Relaxed structures: CrB

Shear strain was applied to CrB between [001] and [010]. The strain is the decrease of the right angle between them, in hundredths of a radian. Only the atoms relaxed in the strained cells.

CrB (Cmcm), relaxed in AM05 (VASP):
{"group": "Cmcm", "cell": {"a": 2.886, "b": 7.767, "c": 2.892}, "sites": [["B", "4c", 0, 0.4346, 0.25], ["Cr", "4c", 0, 0.1455, 0.25]]}

CrB (Cmcm), relaxed in MS-PBEl (VASP):
{"group": "Cmcm", "cell": {"a": 2.906, "b": 7.803, "c": 2.906}, "sites": [["B", "4c", 0, 0.4353, 0.75], ["Cr", "4c", 0, 0.1464, 0.75]]}

CrB (Cmcm), relaxed in HSE12s (our DFT code):
{"group": "Cmcm", "cell": {"a": 2.861, "b": 7.723, "c": 2.883}, "sites": [["B", "4c", 0, 0.4343, 0.25], ["Cr", "4c", 0, 0.145, 0.25]]}

CrB (Cmcm), +1.5% shear strain between [001] and [010], relaxed in r2SCAN (our DFT code):
{"group": "C2/m", "cell": {"a": 7.795, "b": 2.904, "c": 2.902, "beta": 90.86}, "sites": [["B", "4i", 0.065, 0.5, 0.2509], ["Cr", "4i", 0.1453, 0, 0.7519]]}

CrB (Cmcm), +1.5% shear strain between [001] and [010], relaxed in PBEsol (our DFT code):
{"group": "C2/m", "cell": {"a": 7.773, "b": 2.893, "c": 2.894, "beta": 90.86}, "sites": [["B", "4i", 0.0652, 0.5, 0.2509], ["Cr", "4i", 0.1454, 0, 0.7518]]}

CrB (Cmcm), +1.5% shear strain between [001] and [010], relaxed in AM05 (VASP):
{"group": "C2/m", "cell": {"a": 7.767, "b": 2.886, "c": 2.892, "beta": 90.86}, "sites": [["B", "4i", 0.0654, 0.5, 0.251], ["Cr", "4i", 0.1455, 0, 0.7518]]}

CrB (Cmcm), +1.5% shear strain between [001] and [010], relaxed in r2SCAN+rVV10 (our DFT code):
{"group": "C2/m", "cell": {"a": 7.784, "b": 2.899, "c": 2.898, "beta": 90.86}, "sites": [["B", "4i", 0.0652, 0.5, 0.2509], ["Cr", "4i", 0.1454, 0, 0.7518]]}

CrB (Cmcm), +1.5% shear strain between [001] and [010], relaxed in MS-PBEl (VASP):
{"group": "C2/m", "cell": {"a": 7.803, "b": 2.907, "c": 2.906, "beta": 90.86}, "sites": [["B", "4i", 0.0647, 0.5, 0.2509], ["Cr", "4i", 0.1464, 0, 0.7519]]}

CrB (Cmcm), +1.5% shear strain between [001] and [010], relaxed in HSE06 (our DFT code):
{"group": "C2/m", "cell": {"a": 7.754, "b": 2.875, "c": 2.888, "beta": 90.86}, "sites": [["B", "4i", 0.0656, 0.5, 0.2509], ["Cr", "4i", 0.1453, 0, 0.7523]]}

CrB (Cmcm), +1.5% shear strain between [001] and [010], relaxed in HSE12s (our DFT code):
{"group": "C2/m", "cell": {"a": 7.723, "b": 2.861, "c": 2.883, "beta": 90.86}, "sites": [["B", "4i", 0.0658, 0.5, 0.2508], ["Cr", "4i", 0.1449, 0, 0.7525]]}

CrB (Cmcm), +1.5% shear strain between [001] and [010], relaxed in LDA (CP2K):
{"group": "C2/m", "cell": {"a": 7.712, "b": 2.869, "c": 2.867, "beta": 90.86}, "sites": [["B", "4i", 0.0649, 0.5, 0.2509], ["Cr", "4i", 0.1457, 0, 0.7518]]}

CrB (Cmcm), +3% shear strain between [001] and [010], relaxed in r2SCAN (our DFT code):
{"group": "C2/m", "cell": {"a": 7.795, "b": 2.904, "c": 2.902, "beta": 91.72}, "sites": [["B", "4i", 0.0651, 0.5, 0.2518], ["Cr", "4i", 0.1452, 0, 0.7538]]}

CrB (Cmcm), +3% shear strain between [001] and [010], relaxed in PBEsol (our DFT code):
{"group": "C2/m", "cell": {"a": 7.774, "b": 2.893, "c": 2.894, "beta": 91.72}, "sites": [["B", "4i", 0.0653, 0.5, 0.2519], ["Cr", "4i", 0.1454, 0, 0.7536]]}

CrB (Cmcm), +3% shear strain between [001] and [010], relaxed in AM05 (VASP):
{"group": "C2/m", "cell": {"a": 7.768, "b": 2.886, "c": 2.892, "beta": 91.72}, "sites": [["B", "4i", 0.0655, 0.5, 0.252], ["Cr", "4i", 0.1454, 0, 0.7537]]}

CrB (Cmcm), +3% shear strain between [001] and [010], relaxed in r2SCAN+rVV10 (our DFT code):
{"group": "C2/m", "cell": {"a": 7.785, "b": 2.899, "c": 2.898, "beta": 91.72}, "sites": [["B", "4i", 0.0652, 0.5, 0.2518], ["Cr", "4i", 0.1453, 0, 0.7537]]}

CrB (Cmcm), +3% shear strain between [001] and [010], relaxed in MS-PBEl (VASP):
{"group": "C2/m", "cell": {"a": 7.804, "b": 2.907, "c": 2.907, "beta": 91.72}, "sites": [["B", "4i", 0.0648, 0.5, 0.2517], ["Cr", "4i", 0.1463, 0, 0.7539]]}

CrB (Cmcm), +3% shear strain between [001] and [010], relaxed in HSE06 (our DFT code):
{"group": "C2/m", "cell": {"a": 7.755, "b": 2.875, "c": 2.888, "beta": 91.72}, "sites": [["B", "4i", 0.0656, 0.5, 0.2517], ["Cr", "4i", 0.1452, 0, 0.7544]]}

CrB (Cmcm), +3% shear strain between [001] and [010], relaxed in HSE12s (our DFT code):
{"group": "C2/m", "cell": {"a": 7.724, "b": 2.861, "c": 2.884, "beta": 91.72}, "sites": [["B", "4i", 0.0659, 0.5, 0.2516], ["Cr", "4i", 0.1448, 0, 0.7549]]}

CrB (Cmcm), +3% shear strain between [001] and [010], relaxed in LDA (CP2K):
{"group": "C2/m", "cell": {"a": 7.713, "b": 2.869, "c": 2.868, "beta": 91.72}, "sites": [["B", "4i", 0.065, 0.5, 0.2518], ["Cr", "4i", 0.1457, 0, 0.7535]]}

CrB (Cmcm), +4.5% shear strain between [001] and [010], relaxed in r2SCAN (our DFT code):
{"group": "C2/m", "cell": {"a": 7.797, "b": 2.904, "c": 2.902, "beta": 92.58}, "sites": [["B", "4i", 0.0652, 0.5, 0.2527], ["Cr", "4i", 0.1451, 0, 0.7557]]}

CrB (Cmcm), +4.5% shear strain between [001] and [010], relaxed in PBEsol (our DFT code):
{"group": "C2/m", "cell": {"a": 7.775, "b": 2.893, "c": 2.894, "beta": 92.58}, "sites": [["B", "4i", 0.0654, 0.5, 0.2528], ["Cr", "4i", 0.1453, 0, 0.7555]]}

CrB (Cmcm), +4.5% shear strain between [001] and [010], relaxed in AM05 (VASP):
{"group": "C2/m", "cell": {"a": 7.769, "b": 2.886, "c": 2.893, "beta": 92.58}, "sites": [["B", "4i", 0.0655, 0.5, 0.2529], ["Cr", "4i", 0.1454, 0, 0.7556]]}

CrB (Cmcm), +4.5% shear strain between [001] and [010], relaxed in r2SCAN+rVV10 (our DFT code):
{"group": "C2/m", "cell": {"a": 7.786, "b": 2.899, "c": 2.898, "beta": 92.58}, "sites": [["B", "4i", 0.0653, 0.5, 0.2527], ["Cr", "4i", 0.1453, 0, 0.7556]]}

CrB (Cmcm), +4.5% shear strain between [001] and [010], relaxed in MS-PBEl (VASP):
{"group": "C2/m", "cell": {"a": 7.805, "b": 2.907, "c": 2.907, "beta": 92.58}, "sites": [["B", "4i", 0.0649, 0.5, 0.2526], ["Cr", "4i", 0.1462, 0, 0.7559]]}

CrB (Cmcm), +4.5% shear strain between [001] and [010], relaxed in HSE06 (our DFT code):
{"group": "C2/m", "cell": {"a": 7.756, "b": 2.875, "c": 2.889, "beta": 92.58}, "sites": [["B", "4i", 0.0657, 0.5, 0.2525], ["Cr", "4i", 0.1451, 0, 0.7565]]}

CrB (Cmcm), +4.5% shear strain between [001] and [010], relaxed in HSE12s (our DFT code):
{"group": "C2/m", "cell": {"a": 7.725, "b": 2.861, "c": 2.884, "beta": 92.58}, "sites": [["B", "4i", 0.066, 0.5, 0.2524], ["Cr", "4i", 0.1446, 0, 0.7573]]}

CrB (Cmcm), +4.5% shear strain between [001] and [010], relaxed in LDA (CP2K):
{"group": "C2/m", "cell": {"a": 7.714, "b": 2.869, "c": 2.868, "beta": 92.58}, "sites": [["B", "4i", 0.065, 0.5, 0.2527], ["Cr", "4i", 0.1456, 0, 0.7553]]}
